Tetragonal Zr8Si from first principles

The starting structure is a calculated one from the Alexandria database (agm005502165).

How was it computed?
Structure relaxed by r2SCAN in the program VASP. Relaxed separately: PBEsol (VASP) and the machine-learned potential PET-OMat-S.

Computing times, on virtual CPUs of a shared Intel Xeon server
Method | k-points | One run
r2SCAN (VASP) | 8×8×8 | not given
r2SCAN (GPAW) | 8×8×8 | 15 min on 8 CPUs
PBEsol (VASP) | 8×8×8 | not given
mBEEF (VASP) | 8×8×8 | not given
rMS-RPBEl (VASP) | 8×8×8 | not given
PET-OMat-S | n/a | under 1 s on 1 CPU
One run is the wall time to compute the 9-atom cell from scratch, at fixed geometry with those k-points, plus any analysis of its bands, orbitals and charges, which differs between methods.

The density of states is a broadened average over interpolated bands, and can be 20% or more from the value at the Fermi level itself.

What does the calculation predict?
Property | Method and value
Formation energy (eV/atom) | r2SCAN gives −0.147, PBEsol gives −0.185, PET-OMat-S gives −0.140
Volume per atom (Å³) | r2SCAN gives 21.74, PBEsol gives 20.92, PET-OMat-S gives 21.71
Bulk modulus (GPa) | PET-OMat-S gives 95
Density of states at E_F (states/eV per atom) | r2SCAN gives 0.93, PBEsol gives 0.96
Highest phonon at Γ (cm⁻¹) | PBEsol gives 264, PET-OMat-S gives 238

It has no band gap in r2SCAN, and the states at the Fermi level are mainly Zr d.

What is known of its stability?
At 0 K, PBEsol finds no imaginary vibration at the zone centre.

Where are the atoms?
data_Zr8Si
_symmetry_space_group_name_H-M 'I4/mmm'
_symmetry_Int_Tables_number 139
_cell_length_a 9.586
_cell_length_b 9.586
_cell_length_c 4.258
_cell_angle_alpha 90
_cell_angle_beta 90
_cell_angle_gamma 90
loop_
_atom_site_label
_atom_site_fract_x
_atom_site_fract_y
_atom_site_fract_z
Si1 0 0 0
Zr1 0.3423 0.3423 0
Zr2 0 0.3279 0